Monoclinic La2Mn2CGa2 from first principles

La2Mn2CGa2 was modelled from La2Mn2CGe2 (C2/m) by replacing Ge by Ga.

VASP relaxed the cell in PBEsol, with PBE PAW potentials (C, Mn_pv, Ga_d, La), a 520 eV cutoff, Gaussian smearing of 0.1 eV. That geometry also served for r2SCAN (GPAW). A copy was also relaxed with the machine-learned potential PET-OMat-S.

Computing times, on virtual CPUs of a shared Intel Xeon server
Method | k-points | One run
PBEsol (VASP) | 10×10×6 | not given
r2SCAN (GPAW) | 10×10×6 | 1.7 h on 8 CPUs
PET-OMat-S | n/a | under 1 s on 1 CPU
One run is the wall time to compute the 7-atom cell from scratch, at fixed geometry with those k-points, plus any analysis of its bands, orbitals and charges, which differs between methods.

The formation energy's elemental references include diamond-cubic C and antiferromagnetic fcc Mn. The density of states is a broadened average over interpolated bands, and can be 20% or more from the value at the Fermi level itself. Bulk La2Mn2CGa2 was computed with parallel spins. At its relaxed geometry under PBEsol, one antiparallel start ends about 20 meV per magnetic atom higher, and no other order was tried.

Monoclinic, C2/m (No. 12), with a = 11.098 Å, b = 4.097 Å, c = 7.345 Å, β = 129.6°
C 2a (0, 0, 0)
Mn 4i (0.1938, 0, 0.081)
Ga 4i (0.1617, 0, 0.717)
La 4i (0.5593, 0, 0.290)

At 0 K, PET-OMat-S finds no imaginary vibration in a supercell of 56 atoms.

Property | PBEsol | PET-OMat-S | r2SCAN
Formation energy (eV/atom) | −0.319 | −0.350 | n/a
Spin moment per atom (μB) | 0.42 | n/a | 0.66
Volume per atom (Å³) | 18.39 | 19.35 | n/a
Bulk modulus (GPa) | n/a | 58 | n/a
Density of states at E_F (states/eV per atom) | 0.86 | n/a | 0.70

It has no band gap in PBEsol.